Relaxed structures: Ca3SnI8

In Ca3SnI8, every I atom was replaced by Cl or Br. Each began in the structure of Ca3SnI8, and the atoms and the lattice relaxed within its symmetry.

Ca3SnI8 (P3m1), relaxed in LDA (SIESTA):
{"group": "P3m1", "cell": {"a": 4.372, "c": 27.126}, "sites": [["Ca", "1b", "1/3", "2/3", 0.0008], ["Ca", "1c", "2/3", "1/3", 0.2503], ["Ca", "1c", "2/3", "1/3", 0.4987], ["I", "1a", 0, 0, 0.0656], ["I", "1a", 0, 0, 0.3152], ["I", "1a", 0, 0, 0.5636], ["I", "1a", 0, 0, 0.8195], ["I", "1b", "1/3", "2/3", 0.1854], ["I", "1b", "1/3", "2/3", 0.4339], ["I", "1c", "2/3", "1/3", 0.6809], ["I", "1c", "2/3", "1/3", 0.9358], ["Sn", "1b", "1/3", "2/3", 0.7502]]}

Ca3SnCl8 (P3m1), relaxed in LDA (SIESTA):
{"group": "P3m1", "cell": {"a": 4.046, "c": 21.879}, "sites": [["Ca", "1b", "1/3", "2/3", 0.0043], ["Ca", "1c", "2/3", "1/3", 0.2492], ["Ca", "1c", "2/3", "1/3", 0.4976], ["Cl", "1a", 0, 0, 0.0662], ["Cl", "1a", 0, 0, 0.3116], ["Cl", "1a", 0, 0, 0.5595], ["Cl", "1a", 0, 0, 0.8217], ["Cl", "1b", "1/3", "2/3", 0.1868], ["Cl", "1b", "1/3", "2/3", 0.4348], ["Cl", "1c", "2/3", "1/3", 0.6773], ["Cl", "1c", "2/3", "1/3", 0.9415], ["Sn", "1b", "1/3", "2/3", 0.7495]]}

Ca3SnBr8 (P3m1), relaxed in LDA (SIESTA):
{"group": "P3m1", "cell": {"a": 4.156, "c": 24.185}, "sites": [["Br", "1a", 0, 0, 0.0661], ["Br", "1a", 0, 0, 0.3137], ["Br", "1a", 0, 0, 0.5614], ["Br", "1a", 0, 0, 0.8214], ["Br", "1b", "1/3", "2/3", 0.1861], ["Br", "1b", "1/3", "2/3", 0.4338], ["Br", "1c", "2/3", "1/3", 0.6786], ["Br", "1c", "2/3", "1/3", 0.9385], ["Ca", "1b", "1/3", "2/3", 0.0025], ["Ca", "1c", "2/3", "1/3", 0.2499], ["Ca", "1c", "2/3", "1/3", 0.4978], ["Sn", "1b", "1/3", "2/3", 0.75]]}
